Relaxed structures: CuIn2O4

In CuIn2O4, one In atom in 8 was replaced by Co, Zn or Ge. All runs used one cell of 28 atoms, in which the atoms and the lattice relaxed.

CuIn2O4 (I41/amd), spin-polarized, relaxed in PBEsol:
{"group": "I4_1/amd", "origin": 2, "cell": {"a": 6.301, "c": 8.916}, "sites": [["Cu", "4b", 0, 0.25, 0.375], ["In", "8c", 0, 0, 0], ["O", "16h", 0, 0.0103, 0.7553]]}

Co substituting for In in CuIn2O4 (I41/amd), 1 in 8, spin-polarized, relaxed in PBEsol:
{"group": "P2/m", "cell": {"a": 6.2, "b": 6.263, "c": 8.791, "beta": 91.02}, "sites": [["Co", "1d", 0.5, 0, 0], ["Cu", "2m", 0.2555, 0, 0.3673], ["Cu", "2n", 0.2567, 0.5, 0.1165], ["In", "1a", 0, 0, 0], ["In", "1f", 0, 0.5, 0.5], ["In", "1h", 0.5, 0.5, 0.5], ["In", "4o", 0.257, 0.2489, 0.7546], ["O", "2m", 0.0148, 0, 0.758], ["O", "2m", 0.4989, 0, 0.2173], ["O", "2n", 0.015, 0.5, 0.7542], ["O", "2n", 0.4921, 0.5, 0.7465], ["O", "4o", 0.2515, 0.2564, 0.5072], ["O", "4o", 0.2792, 0.2173, 0.0013]]}

Zn substituting for In in CuIn2O4 (I41/amd), 1 in 8, spin-polarized, relaxed in PBEsol:
{"group": "P2/m", "cell": {"a": 6.228, "b": 6.282, "c": 8.826, "beta": 90.97}, "sites": [["Cu", "2m", 0.2527, 0, 0.3717], ["Cu", "2n", 0.2448, 0.5, 0.1184], ["In", "1a", 0, 0, 0], ["In", "1f", 0, 0.5, 0.5], ["In", "1h", 0.5, 0.5, 0.5], ["In", "4o", 0.2588, 0.2487, 0.7548], ["O", "2m", 0.0139, 0, 0.7541], ["O", "2m", 0.4986, 0, 0.7617], ["O", "2n", 0.0158, 0.5, 0.7477], ["O", "2n", 0.497, 0.5, 0.7465], ["O", "4o", 0.2511, 0.2581, 0.5062], ["O", "4o", 0.256, 0.2368, 0.9994], ["Zn", "1d", 0.5, 0, 0]]}

Ge substituting for In in CuIn2O4 (I41/amd), 1 in 8, spin-polarized, relaxed in PBEsol:
{"group": "P2/m", "cell": {"a": 6.242, "b": 6.287, "c": 8.847, "beta": 90.75}, "sites": [["Cu", "2m", 0.2467, 0, 0.3734], ["Cu", "2n", 0.2552, 0.5, 0.1251], ["Ge", "1d", 0.5, 0, 0], ["In", "1a", 0, 0, 0], ["In", "1f", 0, 0.5, 0.5], ["In", "1h", 0.5, 0.5, 0.5], ["In", "4o", 0.2538, 0.2491, 0.7529], ["O", "2m", 0.014, 0, 0.7581], ["O", "2m", 0.4953, 0, 0.7815], ["O", "2n", 0.0138, 0.5, 0.751], ["O", "2n", 0.4888, 0.5, 0.7451], ["O", "4o", 0.2511, 0.2582, 0.5072], ["O", "4o", 0.2753, 0.2183, 0.9989]]}
